SrPtCd6 (P4/mmm)

SrPtCd6 was modelled from SrPtIn6 (P4/mmm) by replacing In by Cd.

Method
The geometry is from r2SCAN (VASP, 450 eV cutoff) under symmetry constraints. Values from PBEsol (VASP) and the machine-learned potential MACE-MPA-0 follow a separate relaxation.

Computing times, on virtual CPUs of a shared Intel Xeon server
Method | k-points | One run
r2SCAN (VASP) | 8×8×4 | not given
r2SCAN (GPAW) | 8×8×4 | 3.4 min on 8 CPUs
PBEsol (VASP) | 8×8×4 | not given
OFR2 (VASP) | 8×8×4 | not given
MACE-MPA-0 | n/a | under 1 s on 1 CPU
One run is the wall time to compute the 8-atom cell from scratch, at fixed geometry with those k-points, plus any analysis of its bands, orbitals and charges, which differs between methods.

The density of states is a broadened average over interpolated bands, and can be 20% or more from the value at the Fermi level itself.

Structure
The crystal is tetragonal (P4/mmm). Its primitive cell in extended XYZ format, in Å:
8
Lattice="4.5657 0 0 0 4.5657 0 0 0 9.5266" pbc="T T T"
Sr 0 0 0
Cd 2.283 2.283 1.389
Cd 2.283 2.283 8.137
Cd 0 2.283 3.202
Cd 0 2.283 6.325
Cd 2.283 0 3.202
Cd 2.283 0 6.325
Pt 0 0 4.763

Properties
Property | r2SCAN | PBEsol | MACE-MPA-0
Formation energy (eV/atom) | −0.269 | −0.208 | −0.241
Volume per atom (Å³) | 24.82 | 24.07 | 26.04
Bulk modulus (GPa) | n/a | n/a | 37
Density of states at E_F (states/eV per atom) | 0.47 | 0.49 | n/a

It has no band gap in r2SCAN.

Stability
At 0 K, MACE-MPA-0 finds a vibration that is very soft or unstable.